Sc6PtSe2 (P-62m)

This crystal was derived from Sc6PtTe2 (P-62m) by replacing Te by Se.

Method
Our DFT code relaxed the cell in r2SCAN, with our DFT code's soft PAW datasets, plane waves to 500 eV, Gaussian smearing of 0.1 eV. That geometry also served for the hybrid HSE06 (our DFT code) and the hybrid HISS+SOC (our DFT code). A copy was also relaxed with PBEsol (our DFT code).

Computing times, on virtual CPUs of a shared AMD EPYC server
Method | k-points | One run
r2SCAN (our DFT code) | 5×5×8 | 51 s on 1 CPU
r2SCAN (GPAW) | 5×5×8 | not given
PBEsol (our DFT code) | 5×5×8 | 25 s on 1 CPU
SCAN+rVV10 (VASP) | 5×5×8 | not given
r2SCAN+SOC (our DFT code) | 5×5×8 | 77 s on 2 CPUs
HSE06 (our DFT code) | 5×5×8 | 61 s on 6 CPUs
HISS+SOC (our DFT code) | 5×5×8 | 3.5 min on 16 CPUs
One run is the wall time to compute the 9-atom cell from scratch, at fixed geometry with those k-points, plus any analysis of its bands, orbitals and charges, which differs between methods.

HSE06 tends to make a metal's bands too wide and its moments too large, so a GGA is often nearer to measurement. HISS+SOC tends to make a metal's bands too wide and its moments too large, so a GGA is often nearer to measurement. HISS is a doubly range-separated hybrid on PBE, with exact exchange only at middle range. The density of states is a broadened average over interpolated bands, and can be 20% or more from the value at the Fermi level itself.

Structure
{"space_group": "P-62m (No. 189)", "abc_angstrom": [7.521, 7.521, 3.711], "angles": [90, 90, 120], "sites": [["Sc", "3f", 0, 0.6005, 0], ["Sc", "3g", 0, 0.2561, 0.5], ["Se", "2d", 0.3333, 0.6667, 0.5], ["Pt", "1a", 0, 0, 0]]}

Stability
At 0 K, PBEsol finds no imaginary vibration at the zone centre.

Properties
Property | Method and value
Formation energy (eV/atom) | r2SCAN gives −1.092, PBEsol gives −1.032
Volume per atom (Å³) | r2SCAN gives 20.20, PBEsol gives 19.52
Bulk modulus (GPa) | PBEsol gives 88
Density of states at E_F (states/eV per atom) | r2SCAN gives 1.06, HSE06 gives 0.80, PBEsol gives 1.14, HISS+SOC gives 0.70
Shear modulus (GPa) | PBEsol gives 38
Debye temperature from elasticity (K) | PBEsol gives 316
Highest phonon at Γ (cm⁻¹) | PBEsol gives 275

It has no band gap in r2SCAN, and the states at the Fermi level are mainly Sc d. It has none in HSE06 or HISS+SOC either.